Hf2TiNi (P4mm)

Hf2TiNi was built from Zr2TiNi (P4mm) by replacing Zr by Hf.

Structure relaxed by PBEsol in our DFT code. Relaxed separately: the machine-learned potential MACE-MPA-0.

Computing times, on virtual CPUs of a shared AMD EPYC server
Method | k-points | One run
PBEsol (our DFT code) | 12×12×5 | 40 s on 1 CPU
r2SCAN (our DFT code) | 12×12×5 | 56 s on 1 CPU
mBEEF (VASP) | 12×12×5 | not given
HSE06 (our DFT code) | 10×10×4 | 58 s on 4 CPUs
HSEsol (our DFT code) | 10×10×4 | 63 s on 4 CPUs
MACE-MPA-0 | n/a | under 1 s on 1 CPU
One run is the wall time to compute the 4-atom cell from scratch, at fixed geometry with those k-points, plus any analysis of its bands, orbitals and charges, which differs between methods.

The properties listed below are for a state with no moment on Ni. The plasma energy is the unscreened one, from the bands' slopes on the Fermi surface, which was sampled on a fine grid of its own, and not on the k-mesh. It is not the plasmon's energy, which is shifted by transitions between bands. Among metals that have been measured, Drude fits to optical data mostly come within 10% of such values for simple and noble metals. They are up to about 40% lower for transition metals and their compounds, and lower still for strongly correlated ones. The mean over directions is a root mean square. Spin-orbit coupling can matter with Hf: in tests on metals with 5d elements, it lowered the plasma energy by 5% typically and 17% at most. The resistivity is only the part that phonons cause in a perfect, ordered crystal, by the Boltzmann equation with harmonic phonons and no thermal expansion. In tests, half of 74 compounds measured 1.1 to 2 times r2SCAN's value, or 1.2 to 2.1 times PBEsol's, in part from their defects. A quarter measured more, carbides often several times as much, and a few about a third less than was computed. Spin-orbit coupling is left out, and can matter with Hf: in tests with Ta, W, Re, Ir and Pt, leaving it out put the resistivity 4 to 36% low. With a mean free path under about 3 nm a real metal's resistivity begins to saturate. That is left out, and may be why PBEsol puts titanium's and vanadium's about 25% high. Vanadium's is 60% high in r2SCAN, which makes its coupling too strong. The mean over directions is the inverse of the mean conductivity, and is near a polycrystal's value.

data_Hf2TiNi
_symmetry_space_group_name_H-M 'P4mm'
_symmetry_Int_Tables_number 99
_cell_length_a 3.076
_cell_length_b 3.076
_cell_length_c 7.226
_cell_angle_alpha 90
_cell_angle_beta 90
_cell_angle_gamma 90
loop_
_atom_site_label
_atom_site_fract_x
_atom_site_fract_y
_atom_site_fract_z
Ti1 0 0 0.576
Ni1 0.5 0.5 0.7652
Hf1 0 0 0.0015
Hf2 0.5 0.5 0.3018

Property | Method and value
Formation energy (eV/atom) | PBEsol gives −0.199, MACE-MPA-0 gives −0.181
Volume per atom (Å³) | PBEsol gives 17.09, MACE-MPA-0 gives 17.72
Resistivity from phonons at 300 K (mean over directions), in μΩ cm | PBEsol gives 55.7
Drude plasma energy (mean over directions), in eV | PBEsol gives 3.79

It has no band gap in PBEsol, and the states at the Fermi level are mainly Hf d and Ti d. It has none in HSE06 or HSEsol either.

At 0 K, PBEsol finds no imaginary vibration in a supercell of 128 atoms, though MACE-MPA-0 finds it unstable, with imaginary vibration in a supercell of 64 atoms (down to 60i cm⁻¹).